Relaxed structures: Ca2Zn4GeSi3

One point defect at a time was put into Ca2Zn4GeSi3: Ca vacancy; Zn vacancy (site 1 of 3). The perfect cell has 30 atoms. Its lattice was held, and the atoms relaxed.

Ca2Zn4GeSi3 (P-4m2), relaxed in r2SCAN:
{"group": "P-4m2", "cell": {"a": 4.187, "c": 10.425}, "sites": [["Ca", "2g", 0, 0.5, 0.7529], ["Ge", "1c", 0.5, 0.5, 0.5], ["Si", "1d", 0, 0, 0.5], ["Si", "2g", 0, 0.5, 0.1352], ["Zn", "1a", 0, 0, 0], ["Zn", "1b", 0.5, 0.5, 0], ["Zn", "2g", 0, 0.5, 0.3622]]}

Ca2Zn4GeSi3 (P-4m2), relaxed in PBEsol:
{"group": "P-4m2", "cell": {"a": 4.156, "c": 10.368}, "sites": [["Ca", "2g", 0, 0.5, 0.7539], ["Ge", "1c", 0.5, 0.5, 0.5], ["Si", "1d", 0, 0, 0.5], ["Si", "2g", 0, 0.5, 0.135], ["Zn", "1a", 0, 0, 0], ["Zn", "1b", 0.5, 0.5, 0], ["Zn", "2g", 0, 0.5, 0.3617]]}

Ca2Zn4GeSi3 (P-4m2), relaxed in r2SCAN+D3(BJ):
{"group": "P-4m2", "cell": {"a": 4.155, "c": 10.362}, "sites": [["Ca", "2g", 0, 0.5, 0.7529], ["Ge", "1c", 0.5, 0.5, 0.5], ["Si", "1d", 0, 0, 0.5], ["Si", "2g", 0, 0.5, 0.1353], ["Zn", "1a", 0, 0, 0], ["Zn", "1b", 0.5, 0.5, 0], ["Zn", "2g", 0, 0.5, 0.362]]}

A neutral Ca vacancy in Ca2Zn4GeSi3 (P-4m2), 30-atom cell, relaxed in r2SCAN:
29
Lattice="4.1869 4.1869 0 -8.3737 4.1869 0 0 0 10.4252" pbc="T T T"
Zn 0 0.048 0.037
Zn -2.043 2.094 0.039
Zn 2.043 2.093 0.039
Zn 0 4.139 0.037
Zn -4.187 4.187 0.006
Zn -2.093 6.28 0.004
Si -6.284 4.186 1.396
Si -2.09 4.188 1.396
Si 2.093 4.187 1.384
Ca -4.208 6.295 2.564
Ca 0.021 6.266 2.564
Zn 2.093 4.187 3.722
Zn -2.033 4.142 3.75
Zn -6.34 4.232 3.75
Ge -2.082 2.075 5.196
Ge 2.082 2.112 5.196
Si -4.187 4.187 5.206
Si 0.018 4.186 5.211
Si 4.168 4.187 5.211
Ge -2.093 6.28 5.206
Zn -4.171 2.086 6.659
Zn 0 2.093 6.651
Zn -4.202 6.288 6.659
Ca -6.283 4.187 7.868
Ca -2.091 4.187 7.868
Ca 2.093 4.187 7.878
Si 0 2.093 9.002
Si -4.202 6.292 9.028
Si 0.015 6.269 9.028

A neutral Ca vacancy in Ca2Zn4GeSi3 (P-4m2), 30-atom cell, relaxed in PBEsol:
29
Lattice="4.1564 4.1564 0 -8.3128 4.1564 0 0 0 10.3675" pbc="T T T"
Zn -0.001 0.042 0.031
Zn -2.033 2.079 0.034
Zn 2.033 2.077 0.034
Zn 0.001 4.114 0.031
Zn -4.156 4.156 0.006
Zn -2.078 6.235 0.002
Si -6.24 4.157 1.387
Si -2.073 4.156 1.387
Si 2.078 4.156 1.376
Ca -4.174 6.245 2.543
Ca 0.018 6.224 2.543
Zn -2.023 4.118 3.727
Zn -6.29 4.195 3.727
Zn 2.078 4.156 3.701
Ge -2.069 2.063 5.167
Ge 2.069 2.093 5.167
Si -4.156 4.156 5.176
Si 0.017 4.16 5.184
Si 4.14 4.152 5.184
Ge -2.078 6.235 5.18
Zn -4.141 2.073 6.628
Zn 0 2.078 6.617
Zn -4.172 6.239 6.628
Ca -6.239 4.157 7.834
Ca -2.074 4.156 7.834
Ca 2.078 4.156 7.84
Si 0 2.078 8.952
Si -4.172 6.246 8.979
Si 0.016 6.223 8.979

A neutral Ca vacancy in Ca2Zn4GeSi3 (P-4m2), 30-atom cell, relaxed in r2SCAN+D3(BJ):
29
Lattice="4.1553 4.1553 0 -8.3105 4.1553 0 0 0 10.3619" pbc="T T T"
Zn -0.001 0.044 0.035
Zn -2.031 2.078 0.037
Zn 2.031 2.077 0.037
Zn 0.001 4.111 0.035
Zn -4.155 4.155 0.006
Zn -2.078 6.233 0.004
Si -6.238 4.157 1.39
Si -2.072 4.154 1.39
Si 2.078 4.155 1.379
Ca -4.175 6.246 2.553
Ca 0.019 6.22 2.553
Zn -2.017 4.109 3.727
Zn -6.294 4.201 3.727
Zn 2.078 4.155 3.698
Ge -2.062 2.058 5.165
Ge 2.062 2.097 5.165
Si -4.155 4.155 5.173
Si 0.02 4.151 5.179
Si 4.136 4.159 5.179
Ge -2.078 6.233 5.174
Zn -4.139 2.07 6.618
Zn 0 2.078 6.616
Zn -4.171 6.241 6.618
Ca -6.235 4.155 7.818
Ca -2.075 4.156 7.818
Ca 2.078 4.155 7.828
Si 0 2.078 8.949
Si -4.169 6.244 8.971
Si 0.014 6.222 8.971

A neutral Zn vacancy (site 1 of 3) in Ca2Zn4GeSi3 (P-4m2), 30-atom cell, relaxed in r2SCAN:
{"group": "C222", "cell": {"a": 5.921, "b": 17.763, "c": 10.425}, "sites": [["Ca", "4k", 0.25, 0.25, 0.7554], ["Ca", "8l", 0.2472, 0.0825, 0.2377], ["Ge", "2c", 0, 0.5, 0.5], ["Ge", "4h", 0, 0.1654, 0.5], ["Si", "2d", 0, 0, 0.5], ["Si", "4h", 0, 0.3326, 0.5], ["Si", "4k", 0.25, 0.25, 0.1327], ["Si", "8l", 0.249, 0.0824, 0.8696], ["Zn", "2b", 0, 0.5, 0], ["Zn", "4g", 0, 0.1632, 0], ["Zn", "4g", 0, 0.3331, 0], ["Zn", "4k", 0.25, 0.25, 0.3605], ["Zn", "8l", 0.2462, 0.4159, 0.642]]}

A neutral Zn vacancy (site 1 of 3) in Ca2Zn4GeSi3 (P-4m2), 30-atom cell, relaxed in PBEsol:
{"group": "C222", "cell": {"a": 5.878, "b": 17.634, "c": 10.368}, "sites": [["Ca", "4k", 0.25, 0.25, 0.7565], ["Ca", "8l", 0.2491, 0.083, 0.2387], ["Ge", "2c", 0, 0.5, 0.5], ["Ge", "4h", 0, 0.1653, 0.5], ["Si", "2d", 0, 0, 0.5], ["Si", "4h", 0, 0.3329, 0.5], ["Si", "4k", 0.25, 0.25, 0.1323], ["Si", "8l", 0.2437, 0.0806, 0.871], ["Zn", "2b", 0, 0.5, 0], ["Zn", "4g", 0, 0.1638, 0], ["Zn", "4g", 0, 0.3342, 0], ["Zn", "4k", 0.25, 0.25, 0.3601], ["Zn", "8l", 0.247, 0.416, 0.6432]]}

A neutral Zn vacancy (site 1 of 3) in Ca2Zn4GeSi3 (P-4m2), 30-atom cell, relaxed in r2SCAN+D3(BJ):
{"group": "C222", "cell": {"a": 5.876, "b": 17.629, "c": 10.362}, "sites": [["Ca", "4k", 0.25, 0.25, 0.7554], ["Ca", "8l", 0.2479, 0.0827, 0.2385], ["Ge", "2c", 0, 0.5, 0.5], ["Ge", "4h", 0, 0.1654, 0.5], ["Si", "2d", 0, 0, 0.5], ["Si", "4h", 0, 0.3328, 0.5], ["Si", "4k", 0.25, 0.25, 0.1327], ["Si", "8l", 0.2467, 0.0816, 0.8699], ["Zn", "2b", 0, 0.5, 0], ["Zn", "4g", 0, 0.1634, 0], ["Zn", "4g", 0, 0.3336, 0], ["Zn", "4k", 0.25, 0.25, 0.3603], ["Zn", "8l", 0.2465, 0.416, 0.6424]]}
